Relaxed structures: TiNbMo2

Biaxial strain was applied to TiNbMo2 in the (001) plane. Positive strain is tensile. Indices refer to the conventional cell of the ordered crystal (Imm2). The atoms and the rest of the lattice relaxed, so that the only stress is the imposed one.

TiNbMo2 (Imm2), relaxed in rev-vdW-DF2 (CP2K):
{"group": "Imm2", "cell": {"a": 3.188, "b": 4.456, "c": 9.187}, "sites": [["Mo", "2a", 0, 0, 0.4919], ["Mo", "2b", 0, 0.5, 0.7562], ["Nb", "2a", 0, 0, 0.0074], ["Ti", "2b", 0, 0.5, 0.2445]]}

TiNbMo2 (Imm2), +0.8% biaxial strain in the (001) plane, relaxed in PBEsol (VASP):
{"group": "Imm2", "cell": {"a": 3.182, "b": 4.458, "c": 9.02}, "sites": [["Mo", "2a", 0, 0, 0.4918], ["Mo", "2b", 0, 0.5, 0.7561], ["Nb", "2a", 0, 0, 0.0076], ["Ti", "2b", 0, 0.5, 0.2445]]}

TiNbMo2 (Imm2), +0.8% biaxial strain in the (001) plane, relaxed in rev-vdW-DF2 (CP2K):
{"group": "Imm2", "cell": {"a": 3.214, "b": 4.491, "c": 9.107}, "sites": [["Mo", "2a", 0, 0, 0.4919], ["Mo", "2b", 0, 0.5, 0.7563], ["Nb", "2a", 0, 0, 0.0075], ["Ti", "2b", 0, 0.5, 0.2443]]}

TiNbMo2 (Imm2), +1.6% biaxial strain in the (001) plane, relaxed in PBEsol (VASP):
{"group": "Imm2", "cell": {"a": 3.207, "b": 4.493, "c": 8.936}, "sites": [["Mo", "2a", 0, 0, 0.4919], ["Mo", "2b", 0, 0.5, 0.7561], ["Nb", "2a", 0, 0, 0.0077], ["Ti", "2b", 0, 0.5, 0.2443]]}

TiNbMo2 (Imm2), +1.6% biaxial strain in the (001) plane, relaxed in rev-vdW-DF2 (CP2K):
{"group": "Imm2", "cell": {"a": 3.239, "b": 4.527, "c": 9.021}, "sites": [["Mo", "2a", 0, 0, 0.492], ["Mo", "2b", 0, 0.5, 0.7563], ["Nb", "2a", 0, 0, 0.0076], ["Ti", "2b", 0, 0.5, 0.2441]]}

TiNbMo2 (Imm2), +2.4% biaxial strain in the (001) plane, relaxed in PBEsol (VASP):
{"group": "Imm2", "cell": {"a": 3.232, "b": 4.529, "c": 8.849}, "sites": [["Mo", "2a", 0, 0, 0.4921], ["Mo", "2b", 0, 0.5, 0.7561], ["Nb", "2a", 0, 0, 0.0077], ["Ti", "2b", 0, 0.5, 0.2441]]}

TiNbMo2 (Imm2), +2.4% biaxial strain in the (001) plane, relaxed in rev-vdW-DF2 (CP2K):
{"group": "Imm2", "cell": {"a": 3.265, "b": 4.562, "c": 8.929}, "sites": [["Mo", "2a", 0, 0, 0.4923], ["Mo", "2b", 0, 0.5, 0.7563], ["Nb", "2a", 0, 0, 0.0076], ["Ti", "2b", 0, 0.5, 0.2439]]}

TiNbMo2 (Imm2), +2.4% biaxial strain in the (001) plane, other dimensions held, relaxed in PBEsol (VASP):
{"group": "Imm2", "cell": {"a": 3.232, "b": 4.529, "c": 9.099}, "sites": [["Mo", "2a", 0, 0, 0.4908], ["Mo", "2b", 0, 0.5, 0.7567], ["Nb", "2a", 0, 0, 0.0084], ["Ti", "2b", 0, 0.5, 0.244]]}

TiNbMo2 (Imm2), +2.4% biaxial strain in the (001) plane, other dimensions held, relaxed in rev-vdW-DF2 (CP2K):
{"group": "Imm2", "cell": {"a": 3.265, "b": 4.562, "c": 9.187}, "sites": [["Mo", "2a", 0, 0, 0.4909], ["Mo", "2b", 0, 0.5, 0.7569], ["Nb", "2a", 0, 0, 0.0083], ["Ti", "2b", 0, 0.5, 0.2439]]}
